Relaxed structures: SnSi3

A uniaxial stress strained SnSi3 along [001]. Positive strain is tensile. The atoms and the rest of the lattice relaxed, so that the only stress is the imposed one.

SnSi3 (Pmma), relaxed in r2SCAN (VASP):
{"group": "Pmma", "cell": {"a": 3.993, "b": 4.047, "c": 11.531}, "sites": [["Si", "2e", 0.25, 0, 0.0571], ["Si", "2f", 0.25, 0.5, 0.1698], ["Si", "2f", 0.25, 0.5, 0.7168], ["Sn", "2e", 0.25, 0, 0.5818]]}

SnSi3 (Pmma), relaxed in PBEsol (Quantum ESPRESSO):
{"group": "Pmma", "cell": {"a": 3.952, "b": 4.051, "c": 11.535}, "sites": [["Si", "2e", 0.25, 0, 0.0573], ["Si", "2f", 0.25, 0.5, 0.1682], ["Si", "2f", 0.25, 0.5, 0.718], ["Sn", "2e", 0.25, 0, 0.5837]]}

SnSi3 (Pmma), relaxed in rMS-RPBEl (VASP):
{"group": "Pmma", "cell": {"a": 4.002, "b": 4.061, "c": 11.601}, "sites": [["Si", "2e", 0.25, 0, 0.0572], ["Si", "2f", 0.25, 0.5, 0.1699], ["Si", "2f", 0.25, 0.5, 0.7168], ["Sn", "2e", 0.25, 0, 0.5814]]}

SnSi3 (Pmma), -1% uniaxial strain along [001], relaxed in r2SCAN (VASP):
{"group": "Pmma", "cell": {"a": 4.004, "b": 4.06, "c": 11.413}, "sites": [["Si", "2e", 0.25, 0, 0.0571], ["Si", "2f", 0.25, 0.5, 0.1696], ["Si", "2f", 0.25, 0.5, 0.7169], ["Sn", "2e", 0.25, 0, 0.5819]]}

SnSi3 (Pmma), -1% uniaxial strain along [001], relaxed in PBEsol (Quantum ESPRESSO):
{"group": "Pmma", "cell": {"a": 3.97, "b": 4.061, "c": 11.419}, "sites": [["Si", "2e", 0.25, 0, 0.0572], ["Si", "2f", 0.25, 0.5, 0.1681], ["Si", "2f", 0.25, 0.5, 0.7182], ["Sn", "2e", 0.25, 0, 0.5836]]}

SnSi3 (Pmma), -1% uniaxial strain along [001], relaxed in rMS-RPBEl (VASP):
{"group": "Pmma", "cell": {"a": 4.014, "b": 4.072, "c": 11.487}, "sites": [["Si", "2e", 0.25, 0, 0.0572], ["Si", "2f", 0.25, 0.5, 0.1698], ["Si", "2f", 0.25, 0.5, 0.7168], ["Sn", "2e", 0.25, 0, 0.5813]]}

SnSi3 (Pmma), -2% uniaxial strain along [001], relaxed in r2SCAN (VASP):
{"group": "Pmma", "cell": {"a": 4.015, "b": 4.073, "c": 11.298}, "sites": [["Si", "2e", 0.25, 0, 0.0571], ["Si", "2f", 0.25, 0.5, 0.1694], ["Si", "2f", 0.25, 0.5, 0.7171], ["Sn", "2e", 0.25, 0, 0.5821]]}

SnSi3 (Pmma), -2% uniaxial strain along [001], relaxed in PBEsol (Quantum ESPRESSO):
{"group": "Pmma", "cell": {"a": 3.988, "b": 4.072, "c": 11.304}, "sites": [["Si", "2e", 0.25, 0, 0.057], ["Si", "2f", 0.25, 0.5, 0.168], ["Si", "2f", 0.25, 0.5, 0.7184], ["Sn", "2e", 0.25, 0, 0.5835]]}

SnSi3 (Pmma), -2% uniaxial strain along [001], relaxed in rMS-RPBEl (VASP):
{"group": "Pmma", "cell": {"a": 4.024, "b": 4.086, "c": 11.371}, "sites": [["Si", "2e", 0.25, 0, 0.0572], ["Si", "2f", 0.25, 0.5, 0.1695], ["Si", "2f", 0.25, 0.5, 0.7171], ["Sn", "2e", 0.25, 0, 0.5816]]}

SnSi3 (Pmma), -3% uniaxial strain along [001], relaxed in r2SCAN (VASP):
{"group": "Pmma", "cell": {"a": 4.026, "b": 4.087, "c": 11.183}, "sites": [["Si", "2e", 0.25, 0, 0.0571], ["Si", "2f", 0.25, 0.5, 0.1692], ["Si", "2f", 0.25, 0.5, 0.7173], ["Sn", "2e", 0.25, 0, 0.5823]]}

SnSi3 (Pmma), -3% uniaxial strain along [001], relaxed in PBEsol (Quantum ESPRESSO):
{"group": "Pmma", "cell": {"a": 4.002, "b": 4.085, "c": 11.189}, "sites": [["Si", "2e", 0.25, 0, 0.0569], ["Si", "2f", 0.25, 0.5, 0.1678], ["Si", "2f", 0.25, 0.5, 0.7186], ["Sn", "2e", 0.25, 0, 0.5836]]}

SnSi3 (Pmma), -3% uniaxial strain along [001], relaxed in rMS-RPBEl (VASP):
{"group": "Pmma", "cell": {"a": 4.032, "b": 4.102, "c": 11.255}, "sites": [["Si", "2e", 0.25, 0, 0.0572], ["Si", "2f", 0.25, 0.5, 0.1691], ["Si", "2f", 0.25, 0.5, 0.7174], ["Sn", "2e", 0.25, 0, 0.5821]]}

SnSi3 (Pmma), -3% uniaxial strain along [001], other dimensions held, relaxed in r2SCAN (VASP):
{"group": "Pmma", "cell": {"a": 3.994, "b": 4.047, "c": 11.183}, "sites": [["Si", "2e", 0.25, 0, 0.057], ["Si", "2f", 0.25, 0.5, 0.1691], ["Si", "2f", 0.25, 0.5, 0.7176], ["Sn", "2e", 0.25, 0, 0.5824]]}

SnSi3 (Pmma), -3% uniaxial strain along [001], other dimensions held, relaxed in PBEsol (Quantum ESPRESSO):
{"group": "Pmma", "cell": {"a": 3.952, "b": 4.051, "c": 11.189}, "sites": [["Si", "2e", 0.25, 0, 0.0571], ["Si", "2f", 0.25, 0.5, 0.1675], ["Si", "2f", 0.25, 0.5, 0.7186], ["Sn", "2e", 0.25, 0, 0.584]]}

SnSi3 (Pmma), -3% uniaxial strain along [001], other dimensions held, relaxed in rMS-RPBEl (VASP):
{"group": "Pmma", "cell": {"a": 4.002, "b": 4.06, "c": 11.255}, "sites": [["Si", "2e", 0.25, 0, 0.0571], ["Si", "2f", 0.25, 0.5, 0.1691], ["Si", "2f", 0.25, 0.5, 0.7176], ["Sn", "2e", 0.25, 0, 0.582]]}
